Computed properties of Co3Pt2 (C2/m)

Co3Pt2 was modelled from Co3Ni2 (C2/m; itself made from Co by substitution) by replacing Ni by Pt.

Structure relaxed by PBEsol in the program VASP. Also run on that structure: r2SCAN+rVV10 (VASP). Relaxed separately: the machine-learned potential MACE-MPA-0.

Computing times, on virtual CPUs of a shared AMD EPYC server
Method | k-points | One run
PBEsol (VASP) | 12×12×9 | 3.4 min on 6 CPUs
r2SCAN+rVV10 (VASP) | 12×12×9 | 13 min on 16 CPUs
MACE-MPA-0 | n/a | under 1 s on 1 CPU
One run is the wall time to compute the 5-atom cell from scratch, at fixed geometry with those k-points, plus any analysis of its bands, orbitals and charges, which differs between methods.

The density of states is a broadened average over interpolated bands, and can be 20% or more from the value at the Fermi level itself. Bulk Co3Pt2 was computed with parallel spins. At its relaxed geometry under PBEsol, the lower of two antiparallel starts ends about 65 meV per magnetic atom higher, and no other order was tried.

The crystal is monoclinic (C2/m). Its primitive cell in extended XYZ format, in Å:
5
Lattice="4.1002 -1.8402 0.0281 4.1002 1.8402 0.0281 -4.0722 0 4.0953" pbc="T T T"
Co -0.762 0 2.433
Co 0 0 0
Co 4.89 0 1.719
Pt 2.526 0 0.844
Pt 1.602 0 3.307

At 0 K, MACE-MPA-0 finds no imaginary vibration in a supercell of 40 atoms.

Property | Method and value
Formation energy (eV/atom) | PBEsol gives −0.052, MACE-MPA-0 gives −0.070
Spin moment per atom (μB) | PBEsol gives 1.19, r2SCAN+rVV10 gives 1.31
Volume per atom (Å³) | PBEsol gives 12.44, MACE-MPA-0 gives 13.08
Bulk modulus (GPa) | MACE-MPA-0 gives 234
Density of states at E_F (states/eV per atom) | PBEsol gives 0.99, r2SCAN+rVV10 gives 0.71

It has no band gap in PBEsol, and the states at the Fermi level are mainly Co d and Pt d.